Crystal record: GeBi2Ga2Se7 (P-3m1)

GeBi2Ga2Se7 was modelled from GeBi2Sb2Te7 (P-3m1; itself made from GeSb4Te7 by substitution) by replacing Sb by Ga, then replacing Te by Se.

rVV10: plane-wave DFT (our DFT code), gave the structure

Computing times, on virtual CPUs of a shared Intel Xeon (Granite Rapids) server
Method | k-points | One run
rVV10 (our DFT code) | 9×9×2 | 2.1 min on 1 CPU
SCAN (VASP) | 9×9×2 | not given
One run is the wall time to compute the 12-atom cell from scratch, at fixed geometry with those k-points, plus any analysis of its bands, orbitals and charges, which differs between methods.

A machine-learned potential finds that this structure, once disturbed, distorts and gains at least 37 meV per atom. The density of states is a broadened average over interpolated bands, and can be 20% or more from the value at the Fermi level itself. The geometry comes from the rVV10 functional, which tends to make lattice constants too large, by up to about 3%.

The crystal is trigonal, P-3m1 (No. 164), with a = 4.018 Å, c = 22.217 Å. Its sites are Ge 1b (0, 0, 1/2); Ga 2d (1/3, 2/3, 0.3459); Se 2d (2/3, 1/3, 0.1682), 2c (0, 0, 0.2926), 2d (2/3, 1/3, 0.4276), 1a (0, 0, 0); Bi 2d (1/3, 2/3, 0.0923).

Property | rVV10
Formation energy (eV/atom) | −0.337
Volume per atom (Å³) | 25.89
Density of states within 0.4 eV of E_F (states/eV per atom) | 0.18

It has no band gap in rVV10, and the states at the Fermi level are mainly Se p.